Relaxed structures: In5As2Sb3

Films of In5As2Sb3 with (11-20) faces were cut to different thicknesses. Each has the bulk's composition, and bare surfaces. Indices refer to the conventional cell of the ordered crystal (R3m). On the cubic axes of the simpler crystal in which As and Sb aren't told apart, (11-20) is of the type {110}. The in-plane lattice was held at the bulk's, and all atoms relaxed.

In5As2Sb3 (R3m), relaxed in r2SCAN (VASP):
{"group": "R3m", "cell": {"a": 4.515, "c": 55.258}, "sites": [["As", "3a", 0, 0, 0.248], ["As", "3a", 0, 0, 0.8524], ["In", "3a", 0, 0, 0.1999], ["In", "3a", 0, 0, 0.4016], ["In", "3a", 0, 0, 0.5955], ["In", "3a", 0, 0, 0.8045], ["In", "3a", 0, 0, 0.9987], ["Sb", "3a", 0, 0, 0.0498], ["Sb", "3a", 0, 0, 0.4527], ["Sb", "3a", 0, 0, 0.647]]}

The (11-20) surface of In5As2Sb3 (R3m), 4.5 Å film, relaxed in r2SCAN (VASP):
20
Lattice="18.6023 0.005 0 -1.098 7.7431 0 0 0 15.2486" pbc="T T F"
Sb 12.147 0.074 6.078
Sb 15.469 3.309 6.076
Sb 0.204 6.547 6.096
As 4.598 1.853 6.399
As 7.794 4.772 6.382
In 17.915 4.125 7.249
In 14.585 0.894 7.267
In 2.663 7.267 7.294
In 6.941 2.495 7.38
In 10.13 5.467 7.353
In 10.679 1.596 7.895
In 6.392 6.367 7.869
In 18.464 0.254 8
In 3.212 3.396 7.954
In 14.036 4.766 7.982
As 4.049 5.724 8.85
As 8.343 0.901 8.866
Sb 0.753 2.675 9.152
Sb 11.598 3.946 9.171
Sb 14.92 7.181 9.172

The (11-20) surface of In5As2Sb3 (R3m), 4.5 Å film, relaxed in PBEsol (VASP):
20
Lattice="18.4916 0 0 -1.0935 7.7116 0 0 0 15.2486" pbc="T T F"
Sb 12.081 0.07 6.08
Sb 15.384 3.281 6.076
Sb 0.203 6.514 6.094
As 4.566 1.842 6.379
As 7.744 4.757 6.365
In 14.498 0.888 7.285
In 17.805 4.109 7.265
In 2.641 7.237 7.306
In 6.896 2.488 7.382
In 10.069 5.445 7.36
In 10.615 1.589 7.889
In 3.188 3.382 7.943
In 6.349 6.344 7.867
In 18.351 0.253 7.984
In 13.951 4.743 7.964
As 8.291 0.901 8.884
As 4.019 5.698 8.87
Sb 0.75 2.658 9.155
Sb 11.534 3.925 9.168
Sb 14.837 7.137 9.172

The (11-20) surface of In5As2Sb3 (R3m), 6.7 Å film, relaxed in r2SCAN (VASP):
30
Lattice="18.6023 0.005 0 -1.098 7.7431 0 0 0 17.4972" pbc="T T F"
Sb 11.856 0.406 6.138
Sb 15.277 3.543 6.126
Sb 0.113 6.685 6.134
As 4.485 1.951 6.382
As 7.527 4.995 6.382
In 14.543 0.919 6.849
In 17.955 4.074 6.838
In 10.035 5.539 6.892
In 6.966 2.499 7.015
In 2.761 7.202 6.978
As 8.293 0.959 8.749
In 10.966 1.256 8.749
Sb 0.81 2.576 8.749
In 3.65 2.958 8.749
Sb 11.561 4.047 8.749
In 14.42 4.368 8.749
As 4.043 5.667 8.749
In 6.707 6.012 8.749
Sb 14.944 7.18 8.749
In -0.793 7.504 8.749
In 6.966 2.499 10.483
In 2.761 7.202 10.519
In 14.543 0.919 10.648
In 10.035 5.539 10.606
In 17.955 4.074 10.659
As 4.485 1.951 11.115
As 7.527 4.995 11.116
Sb 11.856 0.406 11.359
Sb 15.277 3.543 11.371
Sb 0.113 6.685 11.364

The (11-20) surface of In5As2Sb3 (R3m), 6.7 Å film, relaxed in PBEsol (VASP):
30
Lattice="18.4916 0 0 -1.0935 7.7116 0 0 0 17.4972" pbc="T T F"
Sb 11.785 0.411 6.149
Sb 15.182 3.531 6.135
Sb 0.101 6.656 6.139
As 4.443 1.948 6.376
As 7.473 4.986 6.378
In 14.457 0.92 6.88
In 17.846 4.052 6.869
In 9.976 5.522 6.918
In 6.917 2.497 7.034
In 2.735 7.174 6.998
As 8.244 0.951 8.749
In 10.91 1.237 8.749
Sb 0.814 2.544 8.749
In 3.641 2.931 8.749
Sb 11.503 4.019 8.749
In 14.348 4.331 8.749
As 4.019 5.634 8.749
In 6.676 5.979 8.749
Sb 14.864 7.135 8.749
In -0.774 7.447 8.749
In 6.917 2.497 10.463
In 2.735 7.174 10.499
In 14.457 0.92 10.618
In 17.846 4.052 10.628
In 9.976 5.522 10.579
As 4.443 1.948 11.121
As 7.473 4.986 11.119
Sb 11.785 0.411 11.348
Sb 15.182 3.531 11.362
Sb 0.101 6.656 11.358

The (11-20) surface of In5As2Sb3 (R3m), 9.0 Å film, relaxed in r2SCAN (VASP):
40
Lattice="18.6023 0.005 0 -1.098 7.7431 0 0 0 19.7458" pbc="T T F"
Sb 11.844 0.38 6.028
Sb 15.284 3.542 6.019
Sb 0.161 6.678 6.044
As 4.486 1.948 6.439
As 7.535 4.969 6.413
In 14.465 0.993 6.915
In 17.898 4.149 6.925
In 10.011 5.589 7.01
In 2.712 7.239 7.148
In 6.922 2.528 7.21
In 10.894 1.346 8.538
In 14.327 4.486 8.529
In -0.929 7.639 8.494
In 3.539 3.055 8.663
In 6.661 6.081 8.666
Sb 0.719 2.659 8.835
Sb 11.519 4.093 8.831
Sb 14.863 7.26 8.786
As 8.265 0.993 8.862
As 4.016 5.72 8.862
Sb 12.068 0.222 10.915
As 4.565 1.849 10.884
As 7.716 4.865 10.883
Sb 0.17 6.53 10.911
Sb 15.412 3.389 10.959
In 7.21 2.209 11.08
In 2.99 6.927 11.083
In 14.876 0.615 11.216
In 10.345 5.218 11.208
In -0.38 3.767 11.251
In 6.373 6.4 12.536
In 3.261 3.367 12.597
In 10.56 1.718 12.736
In 18.447 0.278 12.821
In 13.916 4.865 12.831
As 8.084 1.097 13.333
As 3.937 5.82 13.307
Sb 0.71 2.806 13.701
Sb 11.295 4.252 13.718
Sb 14.735 7.414 13.726

The (11-20) surface of In5As2Sb3 (R3m), 9.0 Å film, relaxed in PBEsol (VASP):
40
Lattice="18.4916 0 0 -1.0935 7.7116 0 0 0 19.7458" pbc="T T F"
Sb 11.777 0.374 6.04
Sb 15.2 3.515 6.031
Sb 0.161 6.645 6.047
As 4.446 1.943 6.441
As 7.483 4.951 6.419
In 14.376 0.987 6.957
In 17.789 4.136 6.97
In 9.945 5.575 7.058
In 6.867 2.525 7.248
In 2.684 7.215 7.184
In 10.833 1.341 8.534
In 14.25 4.454 8.529
In -0.92 7.608 8.481
In 3.516 3.039 8.668
In 6.622 6.055 8.67
Sb 14.781 7.216 8.804
As 8.217 0.985 8.878
Sb 0.714 2.644 8.863
Sb 11.457 4.072 8.856
As 3.99 5.691 8.877
Sb 12.004 0.217 10.89
As 4.536 1.835 10.869
Sb 15.328 3.36 10.942
As 7.67 4.841 10.868
Sb 0.168 6.5 10.883
In 7.169 2.2 11.076
In 2.97 6.895 11.078
In 14.797 0.598 11.217
In 10.286 5.196 11.212
In -0.373 3.753 11.265
In 6.32 6.38 12.498
In 3.231 3.359 12.562
In 10.492 1.719 12.687
In 18.336 0.28 12.776
In 13.829 4.843 12.789
As 8.03 1.095 13.327
As 3.899 5.799 13.305
Sb 0.708 2.789 13.699
Sb 11.23 4.23 13.706
Sb 14.653 7.371 13.715
